Relaxed structures: GeO2

Films of GeO2 with (0001) faces were cut to different thicknesses. Each has the bulk's composition, and bare surfaces. The in-plane lattice was held at the bulk's, and all atoms relaxed.

The (0001) surface of GeO2 (P3221), 5.7 Å film, relaxed in PBE (CP2K):
9
Lattice="5.0773 0 0 -2.5387 4.3971 0 0 0 17.7843" pbc="T T F"
O 0.727 3.955 6.309
Ge 1.403 2.819 7.275
O 3.127 2.563 7.515
O 0.607 1.6 8.355
Ge -1.077 1.865 8.892
O 3.388 0.274 9.429
O -1.244 2.97 10.27
Ge 1.934 0.194 10.509
O 1.289 1.348 11.475

The (0001) surface of GeO2 (P3221), 7.6 Å film, relaxed in PBE (CP2K):
12
Lattice="5.0773 0 0 -2.5387 4.3971 0 0 0 19.6792" pbc="T T F"
O 2.997 0.458 7.002
O 2.515 3.046 7.761
Ge 0.802 3.402 7.915
O 0.033 1.847 8.085
Ge 3.36 1.636 8.417
O 3.061 0.024 9.467
O -1.51 2.663 10.212
Ge -0.263 3.728 11.262
O 1.583 0.952 11.595
Ge 2.545 2.396 11.764
O 1.381 3.701 11.918
O -1.102 2.825 12.677

The (0001) surface of GeO2 (P3221), 9.5 Å film, relaxed in PBE (CP2K):
15
Lattice="5.0773 0 0 -2.5387 4.3971 0 0 0 21.5741" pbc="T T F"
O 0.388 3.972 7.216
O 3.099 2.379 7.286
O 0.413 0.862 7.544
Ge -1.212 3.808 7.939
Ge 3.789 0.906 7.972
O 3.661 0.894 9.746
O -1.087 3.543 9.695
Ge 2.549 0 10.787
O 1.123 3.503 11.828
O 1.451 0.854 11.879
Ge 1.326 0.589 13.635
Ge 1.25 3.491 13.602
O 2.952 3.535 14.03
O 0.561 2.018 14.288
O 2.927 0.425 14.359
